HfGeSi2O8 (P2/m)

This crystal was modelled from SnGeSi2O8 (P2/m; itself made from SnO2 by substitution) by replacing Sn by Hf.

Method
We optimised the atoms and lattice with plane-wave PBE in VASP, keeping the symmetry. We then ran the hybrid HSE06@PBE (GPAW) and SCAN (VASP) on the result. For comparison we relaxed it with the machine-learned potential MACE-MPA-0+D3(BJ).

Computing times, on virtual CPUs of a shared server
Method | k-points | One run
PBE (VASP) | 6×10×3 | not given
SCAN (VASP) | 6×10×3 | not given
HSE06@PBE (GPAW) | 4×5×2 | 4.1 min on 4 CPUs
MACE-MPA-0+D3(BJ) | n/a | under 1 s on 1 CPU
One run is the wall time to compute the 12-atom cell from scratch, at fixed geometry with those k-points, plus any analysis of its bands, orbitals and charges, which differs between methods.

Properties
Property | Method and value
Band gap (eV) | PBE gives 1.91, HSE06@PBE gives 3.84, SCAN gives 2.41
Formation energy (eV/atom) | PBE gives −2.487, MACE-MPA-0+D3(BJ) gives −2.778
Volume per atom (Å³) | PBE gives 9.59, MACE-MPA-0+D3(BJ) gives 9.34
Bulk modulus (GPa) | MACE-MPA-0+D3(BJ) gives 258
Harmonic-mean electron mass (m_e) | PBE gives 0.559, SCAN gives 0.613
Harmonic-mean hole mass (m_e) | PBE gives 1.58, SCAN gives 1.56

In PBE the gap is direct; the valence edge is mainly O p; the conduction edge is mainly Hf d.

Stability
At 0 K, MACE-MPA-0+D3(BJ) finds no imaginary vibration in a supercell of 48 atoms.

Structure
The crystal is monoclinic, P2/m (No. 10), with a = 4.453 Å, b = 2.887 Å, c = 8.950 Å, β = 90.9°. Its sites are O 2n (0.226, 1/2, 0.614), 2n (0.198, 1/2, 0.099), 2m (0.683, 0, 0.147), 2m (0.317, 0, 0.328); Si 2n (0.498, 1/2, 0.237); Ge 1a (0, 0, 0); Hf 1c (0, 0, 1/2). Hf has 6 O at 2.03 to 2.11 Å; Si has 6 O at 1.80 to 1.85 Å; Ge has 6 O at 1.90 to 1.95 Å.